CsLiTeBr2Cl4 (C2)

CsLiTeBr2Cl4 was modelled from CsLiTeCl6 (P312) by replacing 33.3% of the Cl by Br in an ordered pattern.

Method
PBEsol: plane-wave DFT (GPAW), gave the structure
HSE06: hybrid DFT (VASP), relaxed for itself
SevenNet-l3i5+D3(BJ): machine-learned potential, relaxed for itself

Computing times, on virtual CPUs of a shared Intel Xeon server
Method | k-points | One run
PBEsol (GPAW) | 5×5×3 | 2.1 min on 2 CPUs
HSE06 (VASP) | 3×3×2 | not given
SevenNet-l3i5+D3(BJ) | n/a | under 1 s on 1 CPU
One run is the wall time to compute the 9-atom cell from scratch, at fixed geometry with those k-points, plus any analysis of its bands, orbitals and charges, which differs between methods. Semilocal runs correct the energies, forces and stresses of HSE06 (VASP) for a coarse k-mesh, and a single run's time leaves them out.

Spin-orbit coupling is left out of the properties listed below, though the crystal holds Te. The formation energy's elemental references include the Br2 molecule. The HSE06 k-mesh is coarse, which can put its gap about 0.05 eV off.

Structure
The crystal is monoclinic (C2). Its primitive cell in POSCAR format:
CsLiTeBr2Cl4
1.0
6.7913 0 0.1994
-3.3957 5.7275 -0.0997
0.2306 0 7.7852
Li Cl Br Te Cs
1 4 2 1 1
Direct
0.3403 0.6805 0.5
0.3511 0.0126 0.6761
0.6104 0.6359 0.6797
0.0256 0.6359 0.3203
0.6614 0.0126 0.3239
0.9793 0.3778 0.7225
0.3984 0.3778 0.2775
0.6711 0.3423 0.5
0.9623 0.9246 0

Properties
Property | Method and value
Band gap (eV) | PBEsol gives 2.76, HSE06 gives 3.56
Formation energy (eV/atom) | PBEsol gives −1.242, HSE06 gives −1.195, SevenNet-l3i5+D3(BJ) gives −1.304
Volume per atom (Å³) | PBEsol gives 33.62, HSE06 gives 35.50, SevenNet-l3i5+D3(BJ) gives 33.84
Bulk modulus (GPa) | PBEsol gives 13, SevenNet-l3i5+D3(BJ) gives 12
Harmonic-mean electron mass (m_e) | PBEsol gives 1.477
Shear modulus (GPa) | PBEsol gives 4, SevenNet-l3i5+D3(BJ) gives 4

In PBEsol the gap is indirect; the valence edge is mainly Br p, Cl p and Te s; the conduction edge is mainly Te p and Br p.

Stability
At 0 K, PBEsol finds no imaginary vibration at the zone centre.